Sr2CoPd3Ga4 (P-4m2)

Sr2CoPd3Ga4 was built from Sr2PtPd3Ga4 (P-4m2) by replacing Pt by Co.

We optimised the atoms and lattice with plane-wave r2SCAN in VASP, keeping the symmetry. We then ran PBEsol+SOC (VASP) on the result. For comparison we relaxed it with PBEsol (GPAW) and the machine-learned potential PET-OMat-S.

Computing times, on virtual CPUs of a shared Intel Xeon server
Method | k-points | One run
r2SCAN (VASP) | 7×7×3 | not given
r2SCAN (GPAW) | 7×7×3 | 8.2 min on 8 CPUs
PBEsol (GPAW) | 7×7×3 | 5 min on 8 CPUs
PBEsol+SOC (VASP) | 7×7×3 | not given
mBEEF (VASP) | 7×7×3 | not given
PET-OMat-S | n/a | under 1 s on 1 CPU
One run is the wall time to compute the 10-atom cell from scratch, at fixed geometry with those k-points, plus any analysis of its bands, orbitals and charges, which differs between methods.

r2SCAN tends to overstate a metal's moments. The density of states is a broadened average over interpolated bands, and can be 20% or more from the value at the Fermi level itself. The spins were started parallel, and another order may lie lower.

Property | r2SCAN | PBEsol | PBEsol+SOC | PET-OMat-S
Formation energy (eV/atom) | −0.606 | −0.583 | n/a | −0.579
Spin moment per atom (μB) | 0.15 | 0.01 | 0.06 | n/a
Volume per atom (Å³) | 19.63 | 18.96 | n/a | 19.93
Bulk modulus (GPa) | n/a | n/a | n/a | 74
Density of states at E_F (states/eV per atom) | 0.48 | 0.57 | 0.59 | n/a

It has no band gap in r2SCAN, and the states at the Fermi level are mainly Pd d, Ga p and Co d.

At 0 K, PET-OMat-S finds no imaginary vibration in a supercell of 40 atoms.

The crystal is tetragonal (P-4m2). Its primitive cell in POSCAR format:
Sr2CoPd3Ga4
1.0
4.4556 0 0
0 4.4556 0
0 0 9.888
Ga Sr Pd Co
4 2 3 1
Direct
0.5 0.5 0.5
0 0 0.5
0 0.5 0.8882
0.5 0 0.1118
0 0.5 0.2424
0.5 0 0.7576
0 0 0
0 0.5 0.6291
0.5 0 0.3709
0.5 0.5 0